Relaxed structures: AlInGa2S6

One point defect at a time was put into AlInGa2S6: S vacancy (site 2 of 2); In-on-Ga antisite (site 1 of 2). The perfect cell has 30 atoms. Its lattice was held, and the atoms relaxed.

A neutral In-on-Ga antisite (site 1 of 2) in AlInGa2S6 (R3), 30-atom cell, relaxed in LDA (VASP):
30
Lattice="-3.0847 0 5.3428 3.0847 0 5.3428 0 16.6526 0" pbc="T T T"
In 0 2.303 0
Al 0 5.837 0
Ga 0 10.821 0
In 0 14.273 0
S -0.811 4.273 1.639
S 0.934 6.952 1.883
S -1.002 15.252 2.063
S 1.799 15.252 3.444
Al 0 0.176 3.562
Ga 0 5.366 3.562
S -1.921 6.952 3.592
In 0 8.808 3.562
Ga 0 13.413 3.562
S 2.07 4.273 3.821
S -1.26 4.273 5.225
S 0.987 6.952 5.21
S -0.798 15.252 5.179
S 0.813 1.316 5.449
S 1.164 12.433 5.356
S -1.003 9.752 5.642
S 1.785 9.752 6.996
S -2.112 12.433 7
In 0 3.249 7.124
Ga 0 7.9 7.124
Al 0 11.353 7.124
Ga 0 16.354 7.124
S -1.857 1.316 7.257
S 1.044 1.316 8.665
S -0.782 9.752 8.733
S 0.949 12.433 9.015
